Computed properties of CuCrTe2 (Cm)

This crystal was modelled from AgMnSe2 (R3m) by replacing Se by Te, then replacing Mn by Cr, then replacing Ag by Cu.

How was it computed?
We optimised the atoms and lattice with plane-wave r2SCAN in VASP, keeping the symmetry. For comparison we relaxed it with PBEsol (GPAW) and the machine-learned potential MACE-MPA-0.

Computing times, on virtual CPUs of a shared AMD EPYC server
Method | k-points | One run
r2SCAN (VASP) | 9×6×5 | not given
r2SCAN (GPAW) | 9×6×5 | 7.2 min on 8 CPUs
PBEsol (GPAW) | 9×6×5 | 2.9 min on 8 CPUs
LAK (VASP) | 9×6×5 | not given
HSE06 (VASP) | 5×3×3 | not given
MACE-MPA-0 | n/a | under 1 s on 1 CPU
PBEsol+DMFT (w2dynamics) | 10×10×10 | not given
One run is the wall time to compute the 8-atom cell from scratch, at fixed geometry with those k-points, plus any analysis of its bands, orbitals and charges, which differs between methods. DMFT's k-points and times are for primitive cells, which can have fewer atoms, and one run covers its bands and all the iterations of its loop.

The relaxed crystal lies within 0.1 Å of the higher symmetry R3m. In a test of crystals so near a higher symmetry, about one in twenty had stopped over 1 meV per atom short of its minimum. r2SCAN tends to overstate a metal's moments. The density of states is a broadened average over interpolated bands, and can be 20% or more from the value at the Fermi level itself. Bulk CuCrTe2 was computed with one antiparallel order, which can lower its symmetry. At its relaxed geometry under PBEsol, the parallel order ends about 65 meV per magnetic atom lower, so the moment, gap and stability given are not the ground state's. That test may not hold for r2SCAN, which finds much larger moments.

Where are the atoms?
The crystal is monoclinic (Cm). Its 8-atom cell in extended XYZ format, in Å:
8
Lattice="2.0354 3.5254 0 -6.0706 3.5049 0.0155 -2.0382 1.1768 6.6832" pbc="T T T"
Cr -2.034 1.174 3.722
Cr -4.051 4.689 3.73
Te -6.082 5.862 5.379
Te -6.072 3.506 2.311
Te -4.064 2.346 5.371
Te -2.019 3.516 2.303
Cu -2.034 1.174 6.473
Cu -4.052 4.689 6.481

What is known of its stability?
At 0 K, MACE-MPA-0 finds no imaginary vibration in a supercell of 16 atoms.

What does the calculation predict?
Property | r2SCAN | PBEsol | MACE-MPA-0
Formation energy (eV/atom) | −0.291 | n/a | −0.176
Volume per atom (Å³) | 23.82 | 22.57 | 24.31
Bulk modulus (GPa) | n/a | n/a | 61
Density of states within 0.4 eV of E_F (states/eV per atom) | 0.29 | 0.35 | n/a

It has no band gap in r2SCAN, and the states at the Fermi level are mainly Cr d and Te p. rMGGAC in the program VASP has no result, as it failed a test of convergence. Dynamical mean-field theory (PBEsol+DMFT in w2dynamics; U = 4.5 eV and J = 0.7 eV on Cr d; a static U of 2 eV on Te p) describes the paramagnet at 600 K. Such results depend on U and J, and some true Mott insulators stay metals. The paramagnet is a bad metal, in which d electrons of Cr scatter too strongly to form quasiparticles, so it has no mass enhancement. It has unscreened d moments of up to 3.5 μB.